Computed properties of Au4CuIn2Sn (Pmm2)

The starting structure is that of Au4In3Sn (Pmm2), with 1/3 of the In replaced by Cu in one ordered arrangement.

Method
VASP relaxed the cell in r2SCAN, with PBE PAW potentials (Cu, In_d, Sn_d, Au), a 500 eV cutoff, Gaussian smearing of 0.1 eV. A copy was also relaxed with PBEsol (VASP) and the machine-learned potential PET-OMat-S.

Computing times, on virtual CPUs of a shared server
Method | k-points | One run
r2SCAN (VASP) | 10×8×3 | not given
r2SCAN (GPAW) | 10×8×3 | 1.9 min on 8 CPUs
PBEsol (VASP) | 10×8×3 | not given
r2SCAN+D3(BJ) (VASP) | 10×8×3 | not given
PET-OMat-S | n/a | under 1 s on 1 CPU
One run is the wall time to compute the 8-atom cell from scratch, at fixed geometry with those k-points, plus any analysis of its bands, orbitals and charges, which differs between methods.

A machine-learned potential finds that this structure, once disturbed, distorts and gains at least 46 meV per atom. The density of states is a broadened average over interpolated bands, and can be 20% or more from the value at the Fermi level itself.

Structure
data_Au4CuIn2Sn
_symmetry_space_group_name_H-M 'Pmm2'
_symmetry_Int_Tables_number 25
_cell_length_a 3.531
_cell_length_b 4.285
_cell_length_c 10.578
_cell_angle_alpha 90
_cell_angle_beta 90
_cell_angle_gamma 90
loop_
_atom_site_label
_atom_site_fract_x
_atom_site_fract_y
_atom_site_fract_z
Cu1 0 0.5 0.8647
In1 0 0 0.1355
In2 0.5 0 0.6555
Sn1 0.5 0.5 0.3456
Au1 0.5 0.5 0.077
Au2 0 0.5 0.6064
Au3 0 0 0.4095
Au4 0.5 0 0.9058

Properties
Property | Method and value
Formation energy (eV/atom) | r2SCAN gives −0.090, PBEsol gives −0.090, PET-OMat-S gives −0.099
Volume per atom (Å³) | r2SCAN gives 20.01, PBEsol gives 19.30, PET-OMat-S gives 20.59
Density of states at E_F (states/eV per atom) | r2SCAN gives 0.33, PBEsol gives 0.34

It has no band gap in r2SCAN.

Stability
At 0 K, PET-OMat-S finds it unstable, with imaginary vibration in a supercell of 32 atoms (down to 37i cm⁻¹).